Relaxed structures: LaCoO3

In LaCoO3, every Co atom was replaced by Mn, Fe, Ni or Rh. Each began in the structure of LaCoO3, and the atoms and the lattice relaxed within its symmetry.

LaNiO3 (R-3c), spin-polarized, relaxed in PBE:
{"group": "R-3c", "cell": {"a": 5.508, "c": 13.11}, "sites": [["La", "6a", 0, 0, 0.25], ["Ni", "6b", 0, 0, 0], ["O", "18e", 0, 0.442, 0.25]]}

LaRhO3 (R-3c), relaxed in PBE:
{"group": "R-3c", "cell": {"a": 5.795, "c": 13.022}, "sites": [["La", "6a", 0, 0, 0.25], ["O", "18e", 0, 0.4059, 0.75], ["Rh", "6b", 0, 0, 0]]}

LaRhO3 (R-3c), held on the lattice of LaCoO3, relaxed in PBE:
{"group": "R-3c", "cell": {"a": 5.49, "c": 13.123}, "sites": [["La", "6a", 0, 0, 0.25], ["O", "18e", 0, 0.4142, 0.75], ["Rh", "6b", 0, 0, 0]]}
